Relaxed structures: Sr2TiO4

Films of Sr2TiO4 with (100) faces were cut to different thicknesses. Each has the bulk's composition, and bare surfaces. The in-plane lattice was held at the bulk's, and all atoms relaxed.

Sr2TiO4 (I4/mmm), relaxed in r2SCAN+SOC:
{"group": "I4/mmm", "cell": {"a": 3.889, "c": 12.585}, "sites": [["O", "4c", 0, 0.5, 0], ["O", "4e", 0, 0, 0.1579], ["Sr", "4e", 0, 0, 0.3547], ["Ti", "2a", 0, 0, 0]]}

The (100) surface of Sr2TiO4 (I4/mmm), 3.9 Å film, relaxed in HSE06:
14
Lattice="12.5451 0 0 0 3.8816 0 0 0 14.9358" pbc="T T F"
O 0 0 6.055
Sr 1.965 1.941 6.502
Sr 10.581 1.941 6.502
O 6.273 0 6.875
O 4.334 1.941 6.962
O 8.211 1.941 6.962
Ti 6.273 1.941 7.081
Ti 0 0 7.855
O 1.939 0 7.973
O 10.606 0 7.973
O 0 1.941 8.06
Sr 4.308 0 8.434
Sr 8.237 0 8.434
O 6.273 1.941 8.881

The (100) surface of Sr2TiO4 (I4/mmm), 3.9 Å film, relaxed in PBEsol:
14
Lattice="12.4903 0 0 0 3.8715 0 0 0 14.9358" pbc="T T F"
O 0 0 6.075
Sr 1.94 1.936 6.519
Sr 10.551 1.936 6.519
O 6.245 0 6.834
O 4.298 1.936 6.953
Ti 6.245 1.936 7.048
O 8.192 1.936 6.953
Ti 0 0 7.888
O 1.947 0 7.982
O 10.543 0 7.982
O 0 1.936 8.102
Sr 4.305 0 8.417
Sr 8.185 0 8.417
O 6.245 1.936 8.86

The (100) surface of Sr2TiO4 (I4/mmm), 3.9 Å film, relaxed in r2SCAN:
14
Lattice="12.5857 0 0 0 3.8886 0 0 0 14.9358" pbc="T T F"
O 0 0 6.064
Sr 1.962 1.944 6.504
Sr 10.624 1.944 6.504
O 6.293 0 6.849
O 4.341 1.944 6.952
O 8.245 1.944 6.952
Ti 6.293 1.944 7.056
Ti 0 0 7.879
O 1.952 0 7.984
O 10.634 0 7.984
O 0 1.944 8.087
Sr 4.331 0 8.432
Sr 8.255 0 8.432
O 6.293 1.944 8.872

The (100) surface of Sr2TiO4 (I4/mmm), 3.9 Å film, relaxed in r2SCAN+SOC:
14
Lattice="12.5854 0 0 0 3.8886 0 0 0 14.9358" pbc="T T F"
O 0 0 6.064
Sr 1.962 1.944 6.504
Sr 10.624 1.944 6.504
O 6.293 0 6.849
O 4.341 1.944 6.952
O 8.245 1.944 6.952
Ti 6.293 1.944 7.057
Ti 0 0 7.879
O 1.952 0 7.984
O 10.634 0 7.984
O 0 1.944 8.087
Sr 4.331 0 8.432
Sr 8.255 0 8.432
O 6.293 1.944 8.872

The (100) surface of Sr2TiO4 (I4/mmm), 5.8 Å film, relaxed in HSE06:
21
Lattice="12.5451 0 0 0 3.8816 0 0 0 16.8715" pbc="T T F"
O 6.273 0 6.416
O 0 0 6.471
Sr 1.893 1.941 6.643
Ti 6.273 1.941 6.582
Sr 10.652 1.941 6.643
O 4.316 1.941 6.662
O 8.229 1.941 6.662
Ti 0 0 8.436
O 1.984 0 8.436
Sr 4.49 0 8.436
Sr 8.056 0 8.436
O 10.561 0 8.436
O 0 1.941 8.436
O 6.273 1.941 8.436
Sr 1.893 1.941 10.229
O 4.316 1.941 10.209
O 8.229 1.941 10.209
Sr 10.652 1.941 10.229
Ti 6.273 1.941 10.29
O 0 0 10.4
O 6.273 0 10.456

The (100) surface of Sr2TiO4 (I4/mmm), 5.8 Å film, relaxed in PBEsol:
21
Lattice="12.4903 0 0 0 3.8715 0 0 0 16.8715" pbc="T T F"
O 6.245 0 6.395
O 0 0 6.467
Ti 6.245 1.936 6.58
Sr 1.876 1.936 6.656
O 4.277 1.936 6.688
O 8.213 1.936 6.688
Sr 10.614 1.936 6.656
Ti 0 0 8.436
O 1.987 0 8.436
Sr 4.471 0 8.436
Sr 8.019 0 8.436
O 10.503 0 8.436
O 0 1.936 8.436
O 6.245 1.936 8.436
Sr 1.876 1.936 10.215
O 4.277 1.936 10.183
O 8.213 1.936 10.183
Sr 10.614 1.936 10.215
Ti 6.245 1.936 10.291
O 0 0 10.405
O 6.245 0 10.476

The (100) surface of Sr2TiO4 (I4/mmm), 5.8 Å film, relaxed in r2SCAN:
21
Lattice="12.5857 0 0 0 3.8886 0 0 0 16.8715" pbc="T T F"
O 6.293 0 6.399
O 0 0 6.462
Sr 1.894 1.944 6.64
Ti 6.293 1.944 6.574
Sr 10.692 1.944 6.64
O 4.321 1.944 6.671
O 8.265 1.944 6.671
Ti 0 0 8.436
O 1.994 0 8.436
Sr 4.503 0 8.436
Sr 8.083 0 8.436
O 10.592 0 8.436
O 0 1.944 8.436
O 6.293 1.944 8.436
Sr 1.894 1.944 10.232
O 4.321 1.944 10.201
O 8.265 1.944 10.201
Sr 10.692 1.944 10.232
Ti 6.293 1.944 10.297
O 0 0 10.41
O 6.293 0 10.473

The (100) surface of Sr2TiO4 (I4/mmm), 5.8 Å film, relaxed in r2SCAN+SOC:
21
Lattice="12.5854 0 0 0 3.8886 0 0 0 16.8715" pbc="T T F"
O 6.293 0 6.4
O 0 0 6.462
Sr 1.894 1.944 6.64
Ti 6.293 1.944 6.574
Sr 10.692 1.944 6.64
O 4.32 1.944 6.671
O 8.265 1.944 6.671
Ti 0 0 8.436
O 1.994 0 8.436
Sr 4.503 0 8.436
Sr 8.083 0 8.436
O 10.591 0 8.436
O 0 1.944 8.436
O 6.293 1.944 8.436
Sr 1.894 1.944 10.232
O 4.32 1.944 10.201
O 8.265 1.944 10.201
Sr 10.692 1.944 10.232
Ti 6.293 1.944 10.297
O 0 0 10.41
O 6.293 0 10.472

The (100) surface of Sr2TiO4 (I4/mmm), 7.7 Å film, relaxed in HSE06:
28
Lattice="12.5451 0 0 0 3.8816 0 0 0 18.8073" pbc="T T F"
O 0 0 6.327
O 6.273 0 6.555
Sr 1.935 1.941 6.609
Sr 10.61 1.941 6.609
Ti 6.273 1.941 6.733
O 4.329 1.941 6.762
O 8.216 1.941 6.762
Ti 0 0 8.196
O 1.983 0 8.247
O 10.562 0 8.247
O 0 1.941 8.309
Sr 4.471 0 8.421
Sr 8.074 0 8.421
O 6.273 1.941 8.568
O 0 0 10.24
Sr 1.801 1.941 10.386
Sr 10.744 1.941 10.386
O 6.273 0 10.498
O 4.289 1.941 10.561
Ti 6.273 1.941 10.612
O 8.256 1.941 10.561
O 1.944 0 12.045
O 10.601 0 12.045
Ti 0 0 12.074
Sr 4.338 0 12.198
Sr 8.208 0 12.198
O 0 1.941 12.252
O 6.273 1.941 12.48

The (100) surface of Sr2TiO4 (I4/mmm), 7.7 Å film, relaxed in PBEsol:
28
Lattice="12.4903 0 0 0 3.8715 0 0 0 18.8073" pbc="T T F"
O 0 0 6.338
O 6.245 0 6.526
Sr 1.912 1.936 6.634
Sr 10.579 1.936 6.634
Ti 6.245 1.936 6.718
O 4.292 1.936 6.786
O 8.198 1.936 6.786
Ti 0 0 8.221
O 1.989 0 8.259
O 10.501 0 8.259
O 0 1.936 8.338
Sr 4.455 0 8.42
Sr 8.036 0 8.42
O 6.245 1.936 8.562
O 0 0 10.245
Sr 1.791 1.936 10.388
Sr 10.7 1.936 10.388
O 6.245 0 10.469
O 4.256 1.936 10.548
O 8.234 1.936 10.548
Ti 6.245 1.936 10.587
O 1.953 0 12.021
O 10.537 0 12.021
Ti 0 0 12.089
Sr 4.333 0 12.174
Sr 8.157 0 12.174
O 0 1.936 12.281
O 6.245 1.936 12.47

The (100) surface of Sr2TiO4 (I4/mmm), 7.7 Å film, relaxed in r2SCAN:
28
Lattice="12.5857 0 0 0 3.8886 0 0 0 18.8073" pbc="T T F"
O 0 0 6.324
O 6.293 0 6.532
Sr 1.935 1.944 6.608
Sr 10.651 1.944 6.608
Ti 6.293 1.944 6.716
O 4.334 1.944 6.766
O 8.252 1.944 6.766
Ti 0 0 8.208
O 1.995 0 8.257
O 10.591 0 8.257
O 0 1.944 8.319
Sr 4.487 0 8.424
Sr 8.099 0 8.424
O 6.293 1.944 8.562
O 0 0 10.246
Sr 1.806 1.944 10.383
Sr 10.78 1.944 10.383
O 6.293 0 10.488
O 4.298 1.944 10.55
Ti 6.293 1.944 10.599
O 8.288 1.944 10.55
O 1.959 0 12.041
O 10.627 0 12.041
Ti 0 0 12.092
Sr 4.358 0 12.2
Sr 8.227 0 12.2
O 0 1.944 12.275
O 6.293 1.944 12.484

The (100) surface of Sr2TiO4 (I4/mmm), 7.7 Å film, relaxed in r2SCAN+SOC:
28
Lattice="12.5854 0 0 0 3.8886 0 0 0 18.8073" pbc="T T F"
O 0 0 6.324
O 6.293 0 6.532
Sr 1.935 1.944 6.608
Sr 10.651 1.944 6.608
Ti 6.293 1.944 6.716
O 4.334 1.944 6.766
O 8.252 1.944 6.766
Ti 0 0 8.207
O 1.995 0 8.257
O 10.591 0 8.257
O 0 1.944 8.319
Sr 4.487 0 8.424
Sr 8.099 0 8.424
O 6.293 1.944 8.561
O 0 0 10.246
Sr 1.806 1.944 10.383
Sr 10.78 1.944 10.383
O 6.293 0 10.488
O 4.298 1.944 10.55
Ti 6.293 1.944 10.601
O 8.288 1.944 10.55
O 1.959 0 12.041
O 10.626 0 12.041
Ti 0 0 12.091
Sr 4.358 0 12.2
Sr 8.227 0 12.2
O 0 1.944 12.275
O 6.293 1.944 12.483

The (100) surface of Sr2TiO4 (I4/mmm), 9.7 Å film, relaxed in HSE06:
35
Lattice="12.5451 0 0 0 3.8816 0 0 0 20.7431" pbc="T T F"
O 0 0 6.435
O 6.273 0 6.426
Ti 6.273 1.941 6.604
Sr 1.902 1.941 6.656
O 4.319 1.941 6.687
O 8.226 1.941 6.687
Sr 10.643 1.941 6.656
Ti 0 0 8.343
O 1.976 0 8.357
Sr 4.468 0 8.385
Sr 8.077 0 8.385
O 10.569 0 8.357
O 0 1.941 8.415
O 6.273 1.941 8.445
O 0 0 10.372
O 6.273 0 10.372
Sr 1.808 1.941 10.372
O 4.293 1.941 10.372
Ti 6.273 1.941 10.372
O 8.252 1.941 10.372
Sr 10.737 1.941 10.372
O 0 1.941 12.328
O 6.273 1.941 12.298
Ti 0 0 12.4
O 1.976 0 12.386
Sr 4.468 0 12.358
Sr 8.077 0 12.358
O 10.569 0 12.386
Sr 1.902 1.941 14.087
O 4.319 1.941 14.056
Ti 6.273 1.941 14.139
O 8.226 1.941 14.056
Sr 10.643 1.941 14.087
O 0 0 14.308
O 6.273 0 14.317

The (100) surface of Sr2TiO4 (I4/mmm), 9.7 Å film, relaxed in PBEsol:
35
Lattice="12.4903 0 0 0 3.8715 0 0 0 20.7431" pbc="T T F"
O 0 0 6.438
O 6.245 0 6.405
Ti 6.245 1.936 6.601
Sr 1.884 1.936 6.681
O 4.282 1.936 6.721
O 8.208 1.936 6.721
Sr 10.606 1.936 6.681
Ti 0 0 8.356
O 1.982 0 8.37
Sr 4.453 0 8.396
Sr 8.038 0 8.396
O 10.509 0 8.37
O 0 1.936 8.43
O 6.245 1.936 8.448
O 0 0 10.372
O 6.245 0 10.372
Sr 1.801 1.936 10.372
O 4.255 1.936 10.372
Ti 6.245 1.936 10.372
O 8.235 1.936 10.372
Sr 10.689 1.936 10.372
Sr 4.453 0 12.347
Sr 8.038 0 12.347
O 0 1.936 12.313
O 6.245 1.936 12.295
Ti 0 0 12.387
O 1.982 0 12.373
O 10.509 0 12.373
O 4.282 1.936 14.022
O 8.208 1.936 14.022
Sr 1.884 1.936 14.063
Ti 6.245 1.936 14.142
Sr 10.606 1.936 14.063
O 0 0 14.305
O 6.245 0 14.338

The (100) surface of Sr2TiO4 (I4/mmm), 9.7 Å film, relaxed in r2SCAN:
35
Lattice="12.5857 0 0 0 3.8886 0 0 0 20.7431" pbc="T T F"
O 0 0 6.424
O 6.293 0 6.404
Ti 6.293 1.944 6.59
Sr 1.903 1.944 6.652
O 4.324 1.944 6.692
O 8.262 1.944 6.692
Sr 10.683 1.944 6.652
Ti 0 0 8.346
O 1.988 0 8.362
Sr 4.483 0 8.387
Sr 8.103 0 8.387
O 10.598 0 8.362
O 0 1.944 8.416
O 6.293 1.944 8.441
O 0 0 10.372
O 6.293 0 10.372
Sr 1.815 1.944 10.372
O 4.299 1.944 10.372
Ti 6.293 1.944 10.372
O 8.287 1.944 10.372
Sr 10.771 1.944 10.372
O 0 1.944 12.327
O 6.293 1.944 12.302
Ti 0 0 12.397
O 1.988 0 12.381
Sr 4.483 0 12.356
Sr 8.103 0 12.356
O 10.598 0 12.381
Sr 1.903 1.944 14.091
O 4.324 1.944 14.051
O 8.262 1.944 14.051
Sr 10.683 1.944 14.091
Ti 6.293 1.944 14.153
O 0 0 14.319
O 6.293 0 14.339

The (100) surface of Sr2TiO4 (I4/mmm), 9.7 Å film, relaxed in r2SCAN+SOC:
35
Lattice="12.5854 0 0 0 3.8886 0 0 0 20.7431" pbc="T T F"
O 0 0 6.424
O 6.293 0 6.405
Ti 6.293 1.944 6.59
Sr 1.902 1.944 6.652
O 4.324 1.944 6.693
O 8.261 1.944 6.693
Sr 10.683 1.944 6.652
Ti 0 0 8.346
O 1.988 0 8.362
Sr 4.483 0 8.387
Sr 8.102 0 8.387
O 10.597 0 8.362
O 0 1.944 8.415
O 6.293 1.944 8.441
O 0 0 10.372
O 6.293 0 10.372
Sr 1.815 1.944 10.372
O 4.299 1.944 10.372
Ti 6.293 1.944 10.372
O 8.287 1.944 10.372
Sr 10.771 1.944 10.372
O 0 1.944 12.328
O 6.293 1.944 12.302
Ti 0 0 12.398
O 1.988 0 12.382
Sr 4.483 0 12.356
Sr 8.102 0 12.356
O 10.597 0 12.382
Sr 1.902 1.944 14.092
O 4.324 1.944 14.051
O 8.261 1.944 14.051
Sr 10.683 1.944 14.092
Ti 6.293 1.944 14.153
O 0 0 14.319
O 6.293 0 14.338
